Relaxed structures from a DFT study of C on O's site in ZnO (P63mc); neutral

They can include metastable forms, forms that only their symmetry keeps from distorting, and reference structures, such as a clean host or a free molecule. Many lattices were held, and may come from another functional.

A supercell with the defect (1 C, 35 O and 36 Zn atoms, net moment 2 μB), relaxed in r2SCAN:
72
Lattice="9.7223 0 0 4.8612 8.4198 0 0 0 10.4402" pbc="T T T"
Zn 4.856 4.679 0.002
Zn 11.331 4.658 0.015
Zn 12.973 7.504 0.016
O 3.273 1.875 1.96
O 6.435 1.891 1.977
C 9.704 1.876 1.973
O 4.815 4.703 1.982
O 8.06 4.701 1.976
O 11.279 4.667 2.003
O 6.492 7.454 1.96
O 9.72 7.481 1.98
O 12.938 7.542 2.005
Zn 1.65 0.919 2.509
Zn 4.858 0.923 2.618
Zn 3.202 3.743 2.6
Zn 6.438 3.763 2.601
Zn 11.339 6.549 2.612
Zn 4.839 6.58 2.6
Zn 8.107 6.552 2.616
Zn 8.048 1.011 2.674
Zn 9.63 3.749 2.672
O 1.616 0.936 4.519
O 4.853 0.932 4.595
O 8.062 0.931 4.645
O 3.226 3.749 4.582
O 6.462 3.751 4.586
O 9.704 3.773 4.642
O 11.336 6.549 4.592
O 4.846 6.556 4.582
O 8.099 6.553 4.593
Zn 3.226 1.874 5.188
Zn 6.45 1.891 5.244
Zn 9.718 1.869 5.179
Zn 4.842 4.687 5.217
Zn 8.067 4.69 5.243
Zn 11.341 4.687 5.235
Zn 6.47 7.493 5.188
Zn 9.72 7.482 5.229
Zn 12.951 7.477 5.236
O 3.258 1.876 7.168
O 6.484 1.877 7.218
O 9.738 1.86 7.167
O 4.857 4.678 7.199
O 8.096 4.669 7.217
O 11.345 4.679 7.214
O 6.484 7.464 7.167
O 9.729 7.478 7.208
O 12.961 7.479 7.215
Zn 1.641 0.922 7.767
Zn 4.863 0.932 7.826
Zn 8.116 0.94 7.812
Zn 3.24 3.737 7.831
Zn 6.471 3.746 7.846
Zn 9.724 3.726 7.81
Zn 4.864 6.55 7.831
Zn 8.104 6.545 7.826
Zn 11.346 6.545 7.856
O 1.702 0.887 9.729
O 4.898 0.924 9.804
O 8.147 0.946 9.796
O 3.237 3.737 9.813
O 6.478 3.741 9.824
O 9.735 3.7 9.793
O 8.128 6.519 9.804
O 11.361 6.537 9.838
O 4.861 6.552 9.813
Zn 9.827 1.813 10.418
Zn 3.275 1.86 10.417
Zn 6.518 1.864 10.437
Zn 8.124 4.646 10.435
Zn 6.505 7.458 10.417
Zn 9.731 7.477 10.438

A supercell with the defect (1 C, 95 O and 96 Zn atoms, net moment 2 μB), relaxed in r2SCAN:
192
Lattice="12.9631 0 0 6.4815 11.2264 0 0 0 15.6603" pbc="T T T"
Zn 4.855 4.675 0
Zn 11.36 4.655 0.006
Zn 14.567 4.655 0.023
Zn 6.481 7.486 -0.001
Zn 12.967 7.476 -0.001
Zn 17.834 10.307 0.017
O 3.278 1.865 1.96
O 6.476 1.881 1.975
O 9.674 1.89 1.979
C 12.96 1.889 1.984
O 4.827 4.68 1.982
O 8.071 4.693 1.978
O 11.298 4.725 1.984
O 14.521 4.662 2.009
O 6.46 7.503 1.981
O 9.711 7.482 1.974
O 12.961 7.489 1.981
O 16.191 7.491 1.982
O 8.129 10.244 1.957
O 11.353 10.286 1.975
O 14.585 10.297 1.981
O 17.812 10.348 2.004
Zn 1.649 0.903 2.508
Zn 4.877 0.926 2.609
Zn 8.077 0.936 2.616
Zn 3.202 3.733 2.601
Zn 6.455 3.751 2.604
Zn 9.692 3.764 2.607
Zn 14.574 6.544 2.612
Zn 4.849 6.551 2.608
Zn 8.083 6.564 2.604
Zn 11.334 6.578 2.621
Zn 9.743 9.34 2.611
Zn 6.473 9.381 2.6
Zn 12.972 9.355 2.611
Zn 16.204 9.362 2.611
Zn 11.285 1.004 2.667
Zn 12.861 3.747 2.675
O 1.615 0.939 4.521
O 4.856 0.938 4.589
O 8.09 0.942 4.596
O 11.312 0.94 4.636
O 3.228 3.747 4.585
O 6.469 3.748 4.586
O 9.706 3.755 4.592
O 4.854 6.554 4.589
O 8.093 6.56 4.586
O 11.333 6.567 4.601
O 14.581 6.561 4.592
O 6.475 9.366 4.583
O 9.722 9.364 4.59
O 12.964 9.36 4.592
O 16.199 9.361 4.591
O 12.944 3.785 4.65
Zn 3.226 1.871 5.195
Zn 6.471 1.881 5.222
Zn 9.695 1.893 5.242
Zn 12.966 1.881 5.189
Zn 4.848 4.682 5.214
Zn 8.083 4.691 5.218
Zn 11.309 4.703 5.246
Zn 14.586 4.695 5.23
Zn 6.473 7.495 5.213
Zn 9.709 7.496 5.224
Zn 12.961 7.491 5.226
Zn 16.201 7.492 5.222
Zn 8.097 10.307 5.196
Zn 11.344 10.294 5.219
Zn 14.582 10.297 5.224
Zn 17.819 10.289 5.228
O 3.235 1.872 7.179
O 6.478 1.876 7.201
O 9.712 1.88 7.217
O 12.964 1.873 7.18
O 4.856 4.681 7.196
O 8.093 4.683 7.199
O 11.328 4.686 7.222
O 14.583 4.685 7.21
O 6.476 7.487 7.195
O 9.715 7.487 7.204
O 12.961 7.487 7.207
O 16.2 7.488 7.203
O 8.099 10.297 7.18
O 11.343 10.292 7.199
O 14.582 10.294 7.204
O 17.82 10.292 7.206
Zn 1.615 0.94 7.818
Zn 4.854 0.939 7.818
Zn 8.093 0.936 7.837
Zn 11.342 0.942 7.817
Zn 3.238 3.741 7.821
Zn 6.474 3.747 7.83
Zn 12.957 3.743 7.815
Zn 9.707 3.75 7.843
Zn 4.857 6.551 7.83
Zn 8.094 6.553 7.83
Zn 11.338 6.558 7.838
Zn 14.582 6.553 7.838
Zn 6.482 9.358 7.821
Zn 9.717 9.362 7.819
Zn 12.962 9.358 7.833
Zn 16.201 9.357 7.836
O 1.627 0.932 9.799
O 4.868 0.934 9.799
O 8.104 0.934 9.816
O 11.345 0.936 9.801
O 3.243 3.745 9.802
O 6.481 3.745 9.811
O 9.72 3.744 9.822
O 12.965 3.742 9.8
O 8.1 6.549 9.811
O 11.346 6.549 9.818
O 14.586 6.55 9.818
O 4.86 6.55 9.812
O 6.481 9.353 9.801
O 9.728 9.352 9.799
O 12.968 9.354 9.813
O 16.205 9.354 9.816
Zn 3.25 1.874 10.421
Zn 6.484 1.873 10.437
Zn 9.727 1.87 10.438
Zn 12.967 1.871 10.42
Zn 4.86 4.679 10.44
Zn 8.1 4.68 10.446
Zn 11.348 4.675 10.438
Zn 14.584 4.675 10.435
Zn 6.481 7.486 10.44
Zn 9.723 7.483 10.437
Zn 12.966 7.484 10.446
Zn 16.205 7.485 10.449
Zn 8.106 10.283 10.42
Zn 11.346 10.291 10.431
Zn 14.586 10.29 10.445
Zn 17.828 10.292 10.434
O 3.264 1.875 12.399
O 6.492 1.871 12.418
O 9.732 1.869 12.42
O 12.977 1.859 12.401
O 4.86 4.676 12.422
O 8.103 4.675 12.426
O 11.351 4.665 12.42
O 14.584 4.67 12.418
O 6.481 7.481 12.421
O 9.728 7.471 12.417
O 12.968 7.477 12.427
O 16.202 7.482 12.431
O 8.109 10.264 12.398
O 11.35 10.285 12.412
O 14.59 10.288 12.426
O 17.828 10.287 12.416
Zn 1.646 0.917 12.988
Zn 4.873 0.929 13.04
Zn 8.111 0.934 13.048
Zn 11.355 0.933 13.037
Zn 6.481 3.74 13.05
Zn 12.968 3.725 13.044
Zn 8.102 6.548 13.05
Zn 11.348 6.536 13.049
Zn 9.733 9.343 13.038
Zn 12.968 9.35 13.049
Zn 6.483 9.353 13.049
Zn 3.24 3.738 13.051
Zn 9.725 3.739 13.051
Zn 4.862 6.546 13.053
Zn 14.585 6.537 13.059
Zn 16.211 9.354 13.057
O 1.691 0.89 14.953
O 4.891 0.925 15.019
O 8.123 0.936 15.029
O 11.374 0.943 15.018
O 3.232 3.739 15.034
O 6.478 3.743 15.031
O 9.725 3.742 15.033
O 12.969 3.695 15.026
O 4.861 6.547 15.034
O 8.101 6.55 15.031
O 11.356 6.527 15.029
O 14.586 6.527 15.043
O 9.749 9.331 15.017
O 12.979 9.347 15.03
O 6.481 9.359 15.032
O 16.22 9.358 15.042
Zn 13.052 1.802 15.639
Zn 3.268 1.86 15.636
Zn 8.127 10.265 15.634
Zn 6.501 1.871 15.654
Zn 9.748 1.87 15.657
Zn 8.103 4.677 15.657
Zn 9.735 7.465 15.655
Zn 16.202 7.481 15.659
Zn 11.356 10.283 15.653
Zn 14.592 10.292 15.658

A supercell with the defect (1 C, 35 O and 36 Zn atoms, net moment 2 μB), relaxed in HSE06 with r2SCAN's correction to the forces for the k-mesh:
72
Lattice="9.7644 0 0 4.8822 8.4562 0 0 0 10.4873" pbc="T T T"
Zn 4.879 4.706 0.001
Zn 11.385 4.685 0.012
Zn 13.032 7.543 0.016
O 3.288 1.888 1.966
O 6.456 1.902 1.985
C 9.741 1.877 1.977
O 4.835 4.726 1.991
O 8.089 4.72 1.983
O 11.329 4.687 2.01
O 6.515 7.487 1.967
O 9.757 7.513 1.989
O 12.992 7.574 2.013
Zn 1.675 0.915 2.525
Zn 4.875 0.928 2.626
Zn 3.216 3.76 2.612
Zn 6.461 3.778 2.613
Zn 4.855 6.609 2.613
Zn 8.135 6.579 2.623
Zn 11.384 6.578 2.622
Zn 8.062 1.013 2.696
Zn 9.668 3.79 2.69
O 1.624 0.944 4.544
O 4.875 0.938 4.614
O 3.242 3.768 4.603
O 6.491 3.769 4.608
O 4.868 6.588 4.604
O 8.134 6.583 4.611
O 11.385 6.579 4.611
O 8.096 0.938 4.674
O 9.748 3.787 4.663
Zn 3.244 1.886 5.212
Zn 9.76 1.878 5.205
Zn 4.866 4.711 5.239
Zn 6.501 7.527 5.211
Zn 9.763 7.518 5.249
Zn 6.479 1.902 5.269
Zn 8.105 4.713 5.265
Zn 11.392 4.71 5.256
Zn 13.007 7.511 5.259
O 3.27 1.884 7.2
O 9.778 1.869 7.204
O 4.876 4.7 7.231
O 8.128 4.69 7.247
O 11.392 4.7 7.243
O 6.51 7.497 7.2
O 9.768 7.51 7.238
O 13.014 7.511 7.247
O 6.509 1.886 7.251
Zn 1.648 0.925 7.801
Zn 8.145 0.942 7.847
Zn 9.763 3.745 7.843
Zn 4.882 0.934 7.86
Zn 3.251 3.754 7.863
Zn 6.496 3.762 7.88
Zn 4.881 6.578 7.864
Zn 8.137 6.573 7.859
Zn 11.392 6.573 7.889
O 1.716 0.896 9.772
O 4.921 0.932 9.847
O 8.182 0.955 9.841
O 9.779 3.73 9.836
O 8.164 6.554 9.847
O 3.255 3.759 9.855
O 6.507 3.763 9.866
O 4.884 6.585 9.856
O 11.412 6.572 9.88
Zn 9.877 1.832 10.435
Zn 3.295 1.876 10.462
Zn 6.547 1.879 10.484
Zn 8.157 4.674 10.479
Zn 6.535 7.496 10.46
Zn 9.776 7.514 10.484

A supercell with the defect (1 C, 35 O and 36 Zn atoms, net moment 2 μB), relaxed in PBEsol with r2SCAN's correction to the forces for the k-mesh:
72
Lattice="9.708 0 0 4.854 8.4074 0 0 0 10.449" pbc="T T T"
Zn 4.854 4.677 0.003
Zn 11.317 4.657 0.015
Zn 12.955 7.496 0.015
O 3.258 1.869 1.963
O 6.426 1.884 1.977
C 9.684 1.875 1.972
O 4.811 4.691 1.981
O 8.051 4.696 1.977
O 11.265 4.662 2
O 6.48 7.447 1.963
O 9.704 7.472 1.979
O 12.916 7.522 2
Zn 1.623 0.925 2.518
Zn 4.846 0.921 2.621
Zn 3.197 3.737 2.602
Zn 6.434 3.755 2.604
Zn 8.092 6.544 2.622
Zn 11.316 6.536 2.618
Zn 4.831 6.566 2.602
Zn 8.047 1.003 2.663
Zn 9.619 3.725 2.663
O 1.617 0.94 4.526
O 4.849 0.936 4.595
O 8.055 0.934 4.636
O 3.226 3.749 4.582
O 6.458 3.75 4.588
O 9.695 3.776 4.637
O 4.843 6.549 4.582
O 11.323 6.546 4.594
O 8.091 6.551 4.596
Zn 3.226 1.878 5.195
Zn 6.448 1.894 5.245
Zn 9.706 1.877 5.18
Zn 4.841 4.684 5.223
Zn 8.063 4.69 5.245
Zn 11.33 4.685 5.24
Zn 6.463 7.487 5.195
Zn 9.711 7.478 5.236
Zn 12.939 7.472 5.239
O 3.248 1.873 7.172
O 6.471 1.873 7.218
O 9.717 1.859 7.166
O 4.846 4.671 7.204
O 8.081 4.663 7.219
O 11.324 4.672 7.217
O 6.47 7.454 7.171
O 9.711 7.468 7.212
O 12.939 7.468 7.216
Zn 1.63 0.922 7.776
Zn 4.85 0.931 7.834
Zn 8.099 0.937 7.819
Zn 3.231 3.73 7.84
Zn 9.704 3.719 7.819
Zn 4.852 6.539 7.84
Zn 8.086 6.536 7.835
Zn 6.459 3.739 7.853
Zn 11.325 6.535 7.861
O 1.689 0.898 9.735
O 4.887 0.93 9.811
O 8.131 0.947 9.799
O 3.236 3.737 9.82
O 6.473 3.74 9.829
O 9.721 3.699 9.8
O 4.857 6.547 9.819
O 8.114 6.519 9.811
O 11.344 6.532 9.84
Zn 9.802 1.817 10.446
Zn 3.264 1.862 10.43
Zn 6.507 1.866 10.446
Zn 8.115 4.65 10.448
Zn 6.496 7.46 10.431
Zn 9.718 7.472 10.448
